Crystal record: Sc2FeCo3 (R-3m)

The starting structure is a calculated one from the Alexandria database (agm005685792).

PBEsol: plane-wave DFT (VASP), gave the structure
HSE06: hybrid DFT (our DFT code), at the PBEsol geometry
MACE-MPA-0: machine-learned potential, relaxed for itself

Computing times, on virtual CPUs of a shared Intel Xeon server
Method | k-points | One run
PBEsol (VASP) | 9×9×9 | not given
TASK (VASP) | 9×9×9 | not given
r2SCAN (our DFT code) | 9×9×9 | 2.3 min on 1 CPU
HSE06 (our DFT code) | 7×7×7 | 2 min on 8 CPUs
MACE-MPA-0 | n/a | under 1 s on 1 CPU
PBEsol+DMFT (w2dynamics) | 12×12×12 | not given
One run is the wall time to compute the 6-atom cell from scratch, at fixed geometry with those k-points, plus any analysis of its bands, orbitals and charges, which differs between methods. DMFT's k-points and times are for primitive cells, which can have fewer atoms, and one run covers its bands and all the iterations of its loop.

The anisotropy is the energy with the spins across an axis, as a mean over such directions, less that with them along it. Here that axis is the crystal's main axis of symmetry. It is the spin-orbit part alone, with no dipolar or shape energy, for a perfectly ordered crystal at 0 K, from the magnetic force theorem on a finer k-mesh than the one listed (in the first method, 16×16×16). In tests on 17 metals, PBEsol gave the measured sign for 16, but came within a factor of two for only 10. HSE06 tends to make a metal's bands too wide and its moments too large, so a GGA is often nearer to measurement. Bulk Sc2FeCo3 was computed with parallel spins. At its relaxed geometry under PBEsol, one antiparallel start ends within 15 meV per magnetic atom, so the true order is left open.

The crystal is trigonal (R-3m). Its primitive cell in extended XYZ format, in Å:
6
Lattice="2.4372 -1.4071 3.8034 0 2.8143 3.8034 -2.4372 -1.4071 3.8034" pbc="T T T"
Sc 0 0 4.265
Sc 0 0 7.145
Fe 0 0 0
Co -1.219 -0.704 1.902
Co 1.219 -0.704 1.902
Co 0 1.407 1.902

Formation energy (eV/atom): PBEsol gives −0.355, MACE-MPA-0 gives −0.341
Spin moment per atom (μB): PBEsol gives 0.52, HSE06 gives 0.86
Volume per atom (Å³): PBEsol gives 13.04, MACE-MPA-0 gives 13.89
Magnetocrystalline anisotropy (positive for an easy axis), in meV/atom: PBEsol gives −0.072

It has no band gap in PBEsol, and the states at the Fermi level are mainly Co d. It has none in HSE06 either. In our DFT code, PBEsol gives a spin moment per atom of 0.61 μB. Dynamical mean-field theory (PBEsol+DMFT in w2dynamics; U = 7.3 eV and J = 0.88 eV on Co d; U = 6.6 eV and J = 0.82 eV on Fe d) describes the paramagnet at 600 K. Such results depend on U and J. The paramagnet is a metal whose quasiparticles are damped, so its mass enhancement is rough. It has a mass enhancement of 2.1 and unscreened d moments of up to 1.2 μB.

At 0 K, PBEsol in our DFT code finds no imaginary vibration at the zone centre.